Computed properties of Pb3BeS4 (P4/mmm)

This crystal was modelled from Pb3CdS4 (P4/mmm) by rearranging the Cd and Pb atoms into a pattern of space group P4mm, then replacing Cd by Be.

r2SCAN: meta-GGA DFT (VASP), gave the structure
HSE06: hybrid DFT (VASP), at the r2SCAN geometry
PBEsol: plane-wave DFT (Quantum ESPRESSO), relaxed for itself

Computing times, on virtual CPUs of a shared AMD EPYC server
Method | k-points | One run
r2SCAN (VASP) | 9×9×3 | not given
r2SCAN (GPAW) | 9×9×3 | 2.9 min on 8 CPUs
PBEsol (Quantum ESPRESSO) | 9×9×3 | not given
MS-B86bl (VASP) | 9×9×3 | not given
HSE06 (VASP) | 10×10×4 | not given
One run is the wall time to compute the 8-atom cell from scratch, at fixed geometry with those k-points, plus any analysis of its bands, orbitals and charges, which differs between methods. HSE06 (VASP) takes its exact exchange from every second k-point along each axis.

A machine-learned potential finds that this structure, once disturbed, distorts and gains at least 165 meV per atom. Spin-orbit coupling is left out of the properties listed below, though the crystal holds Pb. The formation energy's elemental references include the S8 molecule.

The crystal is tetragonal (P4/mmm). Its primitive cell in extended XYZ format, in Å:
8
Lattice="4.1237 0 0 0 4.1237 0 0 0 11.665" pbc="T T T"
S 2.062 2.062 0.811
S 2.062 2.062 5.021
S 0 0 2.916
S 0 0 8.749
Pb 0 0 5.497
Pb 0 0 0.335
Pb 2.062 2.062 8.749
Be 2.062 2.062 2.916

Property | Method and value
Band gap (eV) | r2SCAN gives 0.49, HSE06 gives 0.79, PBEsol gives 0.09
Formation energy (eV/atom) | r2SCAN gives −0.501, PBEsol gives −0.402
Volume per atom (Å³) | r2SCAN gives 24.80, PBEsol gives 23.47
Harmonic-mean electron mass (m_e) | r2SCAN gives 0.479
Harmonic-mean hole mass (m_e) | r2SCAN gives 0.26

In r2SCAN the gap is direct; the valence edge is mainly S p and Pb s; the conduction edge is mainly Pb p.

At 0 K, the machine-learned potential PET-MAD-S 1.6 finds it unstable, with imaginary vibration at the zone centre (down to 363i cm⁻¹).